Relaxed structures: NiMn

A uniaxial stress strained NiMn along [001]. Positive strain is tensile. The atoms and the rest of the lattice relaxed, so that the only stress is the imposed one.

NiMn (P4/mmm), -1.5% uniaxial strain along [001], spin-polarized, relaxed in PBEsol (Quantum ESPRESSO):
{"group": "P4/mmm", "cell": {"a": 2.494, "c": 3.519}, "sites": [["Mn", "1a", 0, 0, 0], ["Ni", "1d", 0.5, 0.5, 0.5]]}

NiMn (P4/mmm), -0.75% uniaxial strain along [001], spin-polarized, relaxed in PBEsol (Quantum ESPRESSO):
{"group": "P4/mmm", "cell": {"a": 2.487, "c": 3.546}, "sites": [["Mn", "1a", 0, 0, 0], ["Ni", "1d", 0.5, 0.5, 0.5]]}

NiMn (P4/mmm), +0.75% uniaxial strain along [001], spin-polarized, relaxed in PBEsol (Quantum ESPRESSO):
{"group": "P4/mmm", "cell": {"a": 2.472, "c": 3.599}, "sites": [["Mn", "1a", 0, 0, 0], ["Ni", "1d", 0.5, 0.5, 0.5]]}

NiMn (P4/mmm), +1.5% uniaxial strain along [001], spin-polarized, relaxed in PBEsol (Quantum ESPRESSO):
{"group": "P4/mmm", "cell": {"a": 2.465, "c": 3.626}, "sites": [["Mn", "1a", 0, 0, 0], ["Ni", "1d", 0.5, 0.5, 0.5]]}

NiMn (P4/mmm), +1.5% uniaxial strain along [001], other dimensions held, spin-polarized, relaxed in PBEsol (Quantum ESPRESSO):
{"group": "P4/mmm", "cell": {"a": 2.478, "c": 3.626}, "sites": [["Mn", "1a", 0, 0, 0], ["Ni", "1d", 0.5, 0.5, 0.5]]}
